Relaxed structures: FePt

Films of FePt with (101) faces were cut to different thicknesses. Each has the bulk's composition, and bare surfaces. The in-plane lattice was held at the bulk's, and all atoms relaxed.

The (101) surface of FePt (P4/mmm), 4.4 Å film, spin-polarized, relaxed in PBEsol (VASP):
4
Lattice="4.5856 0 0 0 2.6858 0 0 0 15.1769" pbc="T T F"
Fe 3.372 0 6.377
Pt 1.08 1.343 6.626
Pt 3.372 1.343 8.551
Fe 1.08 0 8.8

The (101) surface of FePt (P4/mmm), 6.5 Å film, spin-polarized, relaxed in PBEsol (VASP):
6
Lattice="4.5856 0 0 0 2.6858 0 0 0 17.3538" pbc="T T F"
Fe 3.031 0 6.544
Pt 0.796 1.343 6.531
Fe 1.439 0 8.677
Pt 3.732 1.343 8.677
Fe 4.434 0 10.81
Pt 2.082 1.343 10.823

The (101) surface of FePt (P4/mmm), 8.7 Å film, spin-polarized, relaxed in PBEsol (VASP):
8
Lattice="4.5856 0 0 0 2.6858 0 0 0 19.5307" pbc="T T F"
Fe 3.059 0 6.518
Pt 0.816 1.343 6.539
Fe 1.395 0 8.694
Pt 3.693 1.343 8.66
Fe 4.496 0 10.837
Pt 2.199 1.343 10.87
Fe 2.833 0 13.012
Pt 0.49 1.343 12.992

The (101) surface of FePt (P4/mmm), 10.9 Å film, spin-polarized, relaxed in PBEsol (VASP):
10
Lattice="4.5856 0 0 0 2.6858 0 0 0 21.7076" pbc="T T F"
Pt 0.756 1.343 6.521
Fe 2.997 0 6.561
Fe 1.419 0 8.655
Pt 3.709 1.343 8.683
Fe 4.452 0 10.854
Pt 2.159 1.343 10.854
Pt 0.609 1.343 13.025
Fe 2.9 0 13.052
Fe 1.322 0 15.146
Pt 3.563 1.343 15.187
